Relaxed structures: PbSn2ZnS4

In PbSn2ZnS4, a fraction x of the S atoms was replaced by Se. Every composition used one cell of 16 atoms with 8 of these sites, and the atoms and the lattice relaxed.

PbSn2ZnS4 (P1), relaxed in PBEsol (VASP):
16
Lattice="1.4559 3.9706 -6.4173 1.4554 -3.9713 -6.4179 -7.5433 -1.986 0.062" pbc="T T T"
Sn -0.681 -0.001 -11.197
S -3.235 -1.986 -10.358
S -0.656 -0.001 -8.631
Sn -2.324 -1.987 -7.861
S -4.545 -3.971 -7.608
S -4.544 -0.001 -7.607
Pb 1.381 0 -6.654
S -0.305 -1.986 -4.925
S -0.305 1.985 -4.925
Sn -2.136 -0.001 -4.779
S -4.69 -1.986 -3.941
Zn -5.981 -3.971 -3.486
Zn -5.981 0 -3.486
S -2.112 -0.001 -2.213
Sn -3.78 -1.987 -1.443
Pb -0.075 0 -0.237

PbSn2ZnSe2S2 (P1), relaxed in PBEsol (VASP):
16
Lattice="1.6003 4.0597 -6.6354 1.6006 -4.0595 -6.6352 -7.647 -2.0295 0.2082" pbc="T T T"
Sn -0.617 -0.001 -11.463
S -3.12 -2.029 -10.587
Zn -4.351 0.002 -10.1
S -0.467 0 -8.898
Sn -2.079 -2.029 -8.128
Se -4.39 -4.059 -7.669
Se -4.39 0.001 -7.669
Pb 1.522 0 -6.859
Se -0.28 -2.031 -5.133
Se -0.281 2.029 -5.133
Sn -2.218 -0.001 -4.828
S -4.721 -2.029 -3.952
Zn -5.951 0.001 -3.465
S -2.068 0 -2.263
Sn -3.679 -2.03 -1.493
Pb -0.079 0 -0.224

PbSn2ZnSe3S (P1), relaxed in PBEsol (VASP):
16
Lattice="1.6204 4.0743 -6.6809 1.6212 -4.0742 -6.6806 -7.7933 -2.0364 0.1991" pbc="T T T"
Sn -0.562 -0.002 -11.651
S -3.247 -2.036 -10.624
Zn -4.471 0.002 -10.17
Se -0.465 0.001 -8.962
Sn -2.213 -2.036 -8.171
Se -4.524 -4.073 -7.735
Se -4.524 0.001 -7.735
Pb 1.591 0 -6.856
Se -0.263 -2.038 -5.183
Se -0.263 2.036 -5.183
Sn -2.183 -0.002 -4.97
S -4.868 -2.036 -3.943
Zn -6.091 0.002 -3.489
Se -2.086 0.001 -2.281
Sn -3.834 -2.036 -1.49
Pb -0.03 0 -0.175

PbSn2ZnSe4 (P1), relaxed in PBEsol (VASP):
16
Lattice="1.5047 4.1457 -6.6132 1.5038 -4.147 -6.6142 -7.8112 -2.074 0.0597" pbc="T T T"
Sn -0.772 -0.002 -11.58
Se -3.317 -2.074 -10.714
Se -0.664 -0.002 -8.884
Sn -2.387 -2.076 -8.072
Sn -2.387 2.071 -8.072
Se -4.688 -4.147 -7.788
Se -4.688 -0.001 -7.787
Pb 1.419 0 -6.827
Se -0.348 -2.074 -5.135
Se -0.347 2.072 -5.134
Sn -2.276 -0.001 -4.966
Se -4.821 -2.074 -4.1
Zn -6.197 -4.146 -3.593
Zn -6.197 0 -3.592
Se -2.169 -0.001 -2.271
Pb -0.086 0 -0.213
